Relaxed structures: Si3C

One point defect at a time was put into Si3C: C vacancy; Si vacancy (next to 2 C); O interstitial. The perfect cell has 32 atoms. Its lattice was held, and the atoms relaxed.

Si3C (Cmcm), relaxed in r2SCAN (VASP):
{"group": "Cmcm", "cell": {"a": 7.052, "b": 9.915, "c": 3.402}, "sites": [["C", "4c", 0, 0.3113, 0.75], ["Si", "4c", 0, 0.2074, 0.25], ["Si", "8g", 0.2215, 0.4233, 0.75]]}

Si3C (Cmcm), relaxed in PBEsol (VASP):
{"group": "Cmcm", "cell": {"a": 7.088, "b": 9.987, "c": 3.32}, "sites": [["C", "4c", 0, 0.3125, 0.75], ["Si", "4c", 0, 0.2084, 0.25], ["Si", "8g", 0.2223, 0.4204, 0.75]]}

A neutral C vacancy in Si3C (Cmcm), 32-atom cell, relaxed in r2SCAN (VASP):
31
Lattice="-7.0519 0 0 3.5259 -4.9576 6.8033 3.5259 4.9576 6.8033" pbc="T T T"
Si -1.972 0.81 2.159
Si -5.085 0.822 2.539
Si -1.93 -0.711 4.057
Si 0.038 -2.036 4.245
Si 2.029 -0.777 4.204
Si -3.488 2.922 4.249
C -3.461 -1.846 4.302
Si 0.097 1.981 5.737
Si 2.037 0.732 5.882
Si -1.921 0.795 5.851
C -3.486 1.879 5.923
Si -1.559 -4.135 5.955
C 0.013 -3.037 5.985
Si -3.495 -2.829 5.994
Si 1.554 -4.148 6.335
Si 0.009 -1.98 7.649
C 3.592 -1.783 7.649
Si -1.913 -0.667 7.649
Si 2 -0.715 7.649
Si 3.401 2.899 7.649
Si 0.615 3.274 7.649
Si -1.629 4.265 7.649
C 0.013 -3.037 9.312
Si 3.557 -2.829 9.303
Si 2.037 0.732 9.416
Si -1.921 0.795 9.446
C 3.566 1.879 9.374
Si 0.097 1.981 9.561
C 3.591 -1.846 10.996
Si 2.029 -0.777 11.094
Si 5.122 -0.711 11.241

A neutral C vacancy in Si3C (Cmcm), 32-atom cell, relaxed in PBEsol (VASP):
31
Lattice="-7.0877 0 0 3.5439 -4.9934 6.6392 3.5439 4.9934 6.6392" pbc="T T T"
Si -1.957 0.823 2.086
Si -5.107 0.867 2.448
Si -1.939 -0.725 3.928
Si 0.027 -2.059 4.145
Si 2.038 -0.82 4.07
Si -3.517 2.934 4.145
C -3.472 -1.847 4.174
Si 0.069 1.992 5.633
Si -1.948 0.807 5.694
Si 2.034 0.768 5.72
Si -1.563 -4.127 5.841
C 0.027 -3.068 5.839
Si -3.525 -2.836 5.833
C -3.515 1.891 5.786
Si 1.587 -4.171 6.204
Si 0.009 -1.997 7.464
C 3.61 -1.786 7.464
Si 2.012 -0.75 7.464
Si -1.926 -0.683 7.464
Si 3.38 2.946 7.464
Si 0.706 3.331 7.464
Si -1.594 4.194 7.464
C 0.027 -3.068 9.089
Si 3.563 -2.836 9.095
C 3.573 1.891 9.143
Si -1.948 0.807 9.234
Si 2.034 0.768 9.209
Si 0.069 1.992 9.295
C 3.615 -1.847 10.754
Si 2.038 -0.82 10.858
Si 5.148 -0.725 11

A neutral Si vacancy (next to 2 C) in Si3C (Cmcm), 32-atom cell, relaxed in r2SCAN (VASP) (doubtful: the result may have an error that comes from the set-up or the analysis):
{"group": "Imm2", "cell": {"a": 7.052, "b": 13.607, "c": 9.915}, "sites": [["C", "2a", 0, 0, 0.31], ["C", "2b", 0, 0.5, 0.3157], ["C", "4d", 0, 0.1199, 0.6891], ["C", "4d", 0, 0.2517, 0.3163], ["C", "4d", 0, 0.347, 0.6694], ["Si", "2a", 0, 0, 0.7942], ["Si", "4c", 0.2211, 0.5, 0.4268], ["Si", "4c", 0.2335, 0, 0.4158], ["Si", "4d", 0, 0.1252, 0.2116], ["Si", "4d", 0, 0.2437, 0.7884], ["Si", "4d", 0, 0.3757, 0.2094], ["Si", "8e", 0.2201, 0.3743, 0.5834], ["Si", "8e", 0.2211, 0.1223, 0.5772], ["Si", "8e", 0.2256, 0.2499, 0.4229]]}

A neutral Si vacancy (next to 2 C) in Si3C (Cmcm), 32-atom cell, relaxed in PBEsol (VASP) (doubtful: the result may have an error that comes from the set-up or the analysis):
{"group": "Imm2", "cell": {"a": 7.088, "b": 13.278, "c": 9.987}, "sites": [["C", "2a", 0, 0, 0.6804], ["C", "2b", 0, 0.5, 0.6822], ["C", "4d", 0, 0.1485, 0.3299], ["C", "4d", 0, 0.2497, 0.6806], ["C", "4d", 0, 0.381, 0.3141], ["Si", "2b", 0, 0.5, 0.2062], ["Si", "4c", 0.2234, 0, 0.5747], ["Si", "4c", 0.2421, 0, 0.1036], ["Si", "4d", 0, 0.1245, 0.7865], ["Si", "4d", 0, 0.2553, 0.2148], ["Si", "4d", 0, 0.3763, 0.7841], ["Si", "8e", 0.2221, 0.1264, 0.4132], ["Si", "8e", 0.2242, 0.3849, 0.4204], ["Si", "8e", 0.2279, 0.2534, 0.5782]]}

A neutral O interstitial in Si3C (Cmcm), 32-atom cell, relaxed in r2SCAN (VASP):
33
Lattice="-7.0519 0 0 3.5259 -4.9576 6.8033 3.5259 4.9576 6.8033" pbc="T T T"
Si -1.978 0.742 2.549
Si -5.09 0.756 2.549
C -3.452 -1.836 4.246
Si -3.558 2.894 4.247
Si 0.079 -2.056 4.255
Si 2.023 -0.752 4.254
Si -1.886 -0.732 4.277
C -0.107 2.978 4.3
Si -1.539 -4.202 5.942
Si 1.574 -4.219 5.885
C 0.026 -3.092 5.944
Si -3.53 -2.947 5.889
Si -1.952 0.738 6.016
Si 1.987 0.756 5.959
C -3.5 1.865 5.957
Si -0.004 2.011 6.012
C 3.419 -1.98 7.601
Si -2.09 -0.903 7.595
Si 3.604 2.901 7.646
Si -1.503 4.206 7.647
Si 1.64 4.226 7.624
Si -0.032 -2.063 7.654
Si 1.94 -0.761 7.656
C 0.074 3.122 7.655
C -0.004 -3.093 9.352
Si 3.485 -2.955 9.352
Si -2.19 0.482 9.352
Si 2.122 0.798 9.352
O -0.631 0.913 9.352
C 3.678 1.888 9.352
Si 0.314 2.218 9.352
Si 1.94 -0.761 11.048
Si 4.962 -0.903 11.109

A neutral O interstitial in Si3C (Cmcm), 32-atom cell, relaxed in PBEsol (VASP):
33
Lattice="-7.0877 0 0 3.5439 -4.9934 6.6392 3.5439 4.9934 6.6392" pbc="T T T"
Si -5.123 0.795 2.487
Si -2 0.764 2.487
Si -3.574 2.913 4.146
Si 0.075 -2.065 4.156
C -3.481 -1.843 4.151
Si -1.9 -0.764 4.182
Si 2.029 -0.775 4.157
C -0.111 2.999 4.192
Si 1.58 -4.225 5.731
Si -3.551 -2.969 5.745
Si -1.547 -4.196 5.793
C 0.029 -3.116 5.8
Si 1.997 0.797 5.82
C -3.514 1.877 5.813
Si -1.964 0.768 5.883
Si -0.007 2.025 5.869
C 3.433 -1.995 7.422
Si -2.095 -0.947 7.398
Si 1.644 4.229 7.432
Si -0.03 -2.08 7.468
Si 1.955 -0.793 7.476
Si 3.618 2.928 7.458
C 0.063 3.15 7.463
Si -1.515 4.218 7.457
C -0.007 -3.117 9.126
Si 3.495 -2.976 9.126
Si -2.196 0.495 9.126
Si 2.151 0.833 9.126
O -0.612 0.898 9.126
C 3.713 1.911 9.126
Si 0.318 2.239 9.126
Si 1.955 -0.793 10.777
Si 4.993 -0.947 10.855
